Relaxed structures from a DFT study of interstitial W in Ga2O3 (R-3c)

They can include metastable forms and reference structures, such as a clean host or a free molecule. Learned potentials proposed many of the starting structures, and made any amorphous part.

A periodic cell (Ga32O48W, charge +3, atomic moments summing to 1 μB), relaxed in r2SCAN:
81
Lattice="-4.9855 -8.6352 0 -9.971 0 0 -4.9855 -2.8784 -8.9624" pbc="T T T"
Ga -9.962 -8.656 -8.673
Ga -14.983 -8.629 -8.677
Ga -12.45 -4.299 -8.669
O -8.973 -10.059 -7.85
O -13.962 -10.046 -7.885
O -16.691 -8.801 -7.855
O -11.711 -8.776 -7.857
O -14.194 -7.056 -7.864
O -9.243 -7.049 -7.88
O -11.459 -5.751 -7.855
O -14.2 -4.468 -7.879
O -6.595 -5.732 -7.793
O -9.097 -4.341 -7.776
O -6.728 -2.867 -7.78
O -11.74 -2.738 -7.848
Ga -7.526 -7.314 -7.058
Ga -12.454 -7.196 -7.025
Ga -4.874 -2.87 -7.049
Ga -10.044 -2.765 -7.045
W -7.465 -4.338 -6.505
Ga -17.456 -10.081 -6.424
Ga -12.449 -9.929 -6.424
Ga -14.836 -5.857 -6.436
Ga -10.094 -5.813 -6.422
O -8.295 -5.985 -5.71
O -5.642 -4.26 -5.686
O -8.494 -2.746 -5.715
O -10.732 -10.251 -5.618
O -15.733 -10.19 -5.599
O -8.239 -8.527 -5.603
O -13.248 -8.447 -5.606
O -10.975 -7.253 -5.608
O -15.954 -7.187 -5.617
O -13.152 -5.892 -5.613
O -10.696 -4.184 -5.617
O -13.44 -2.885 -5.606
Ga -9.978 -8.659 -4.783
Ga -14.964 -8.619 -4.783
Ga -12.448 -4.324 -4.786
Ga -12.463 -7.2 -4.165
Ga -7.476 -7.24 -4.188
Ga -7.502 -4.295 -4.172
Ga -10.011 -2.852 -4.201
Ga -4.95 -2.869 -4.186
O -11.476 -8.644 -3.367
O -6.472 -8.642 -3.387
O -14.206 -7.329 -3.362
O -9.217 -7.303 -3.392
O -11.71 -5.623 -3.365
O -4.023 -4.339 -3.388
O -11.73 -3.029 -3.396
O -9.194 -1.317 -3.393
O -4.239 -1.289 -3.391
O -6.755 -5.726 -3.229
O -9.088 -4.235 -3.216
O -6.616 -2.972 -3.216
Ga -2.494 -1.441 -2.725
Ga -10.003 -5.777 -2.523
Ga -4.965 -5.777 -2.524
Ga -7.482 -1.405 -2.52
Ga -14.941 -8.625 -1.968
Ga -9.986 -8.625 -1.966
Ga -12.465 -4.339 -1.967
Ga -7.478 -4.317 -1.645
O -8.213 -8.72 -1.2
O -3.302 -2.757 -1.202
O -10.92 -1.481 -1.204
O -13.215 -8.769 -1.133
O -10.731 -7.062 -1.136
O -5.751 -7.115 -1.067
O -13.453 -5.761 -1.133
O -8.506 -5.749 -1.099
O -5.725 -4.49 -1.092
O -10.767 -4.423 -1.069
O -8.207 -2.713 -1.089
O -5.924 -1.417 -1.065
Ga -12.465 -7.196 -0.328
Ga -7.511 -7.169 -0.321
Ga -9.939 -2.869 -0.323
Ga -4.994 -2.913 -0.325
Ga -2.487 -1.445 -0.094
